Relaxed structures: PdNiSn4

In PdNiSn4, a fraction x of the Ni atoms was replaced by Co. Every composition used one cell of 12 atoms with 2 of these sites, and the atoms and the lattice relaxed.

Pd2CoNiSn8 (I4/mmm), relaxed in PBEsol (GPAW):
{"group": "I4/mmm", "cell": {"a": 6.244, "c": 12.803}, "sites": [["Co", "2a", 0, 0, 0], ["Ni", "2b", 0, 0, 0.5], ["Pd", "4d", 0, 0.5, 0.25], ["Sn", "16m", 0.2493, 0.2493, 0.1196]]}

PdCoSn4 (P4/mmm), relaxed in r2SCAN (VASP):
{"group": "P4/mmm", "cell": {"a": 4.419, "c": 6.439}, "sites": [["Co", "1a", 0, 0, 0], ["Pd", "1d", 0.5, 0.5, 0.5], ["Sn", "4i", 0, 0.5, 0.2367]]}
